Crystal record: ScGeBi3Se7 (P3m1)

ScGeBi3Se7 was derived from ScGeBi3Te7 (P3m1; itself made from GeBi4Te7 by substitution) by replacing Te by Se.

Method
VASP relaxed the cell in r2SCAN+rVV10, with PBE PAW potentials (Sc_sv, Ge_d, Se, Bi_d), a 500 eV cutoff, Gaussian smearing of 0.02 eV. That geometry also served for the hybrid HSE06 (VASP). A copy was also relaxed with rev-vdW-DF2 (VASP).

Computing times, on virtual CPUs of a shared AMD EPYC server
Method | k-points | One run
r2SCAN+rVV10 (VASP) | 8×8×1 | not given
rev-vdW-DF2 (VASP) | 8×8×1 | not given
GLLB-SC (GPAW) | 8×8×1 | 2.8 min on 2 CPUs
HSE06 (VASP) | 4×4×1 | not given
One run is the wall time to compute the 12-atom cell from scratch, at fixed geometry with those k-points, plus any analysis of its bands, orbitals and charges, which differs between methods.

Spin-orbit coupling is left out of the properties listed below, though the crystal holds Bi.

Properties
Property | r2SCAN+rVV10 | HSE06 | rev-vdW-DF2
Band gap (eV) | 0.92 | 1.12 | 0.58
Formation energy (eV/atom) | −0.687 | n/a | −0.624
Volume per atom (Å³) | 26.93 | n/a | 26.94
Harmonic-mean electron mass (m_e) | 0.198 | n/a | 0.180
Harmonic-mean hole mass (m_e) | 0.49 | n/a | 0.32

In r2SCAN+rVV10 the gap is direct; the valence edge is mainly Se p; the conduction edge is mainly Bi p, Ge p and Se s.

Structure
The crystal is trigonal (P3m1). Its primitive cell in extended XYZ format, in Å:
12
Lattice="2.0262 -3.5094 0 2.0262 3.5094 0 0 0 22.7265" pbc="T T T"
Sc 2.026 -1.17 13.292
Ge 0 0 22.688
Se 2.026 1.17 21.148
Se 0 0 11.617
Se 0 0 17.53
Se 0 0 5.143
Se 2.026 -1.17 1.561
Se 2.026 -1.17 7.988
Se 2.026 1.17 14.542
Bi 2.026 -1.17 19.118
Bi 2.026 1.17 9.567
Bi 2.026 1.17 3.529

Sc has 6 Se at 2.65 to 2.88 Å; Ge has 6 Se at 2.80 to 2.83 Å; Bi has 6 Se at 2.82 to 3.11 Å.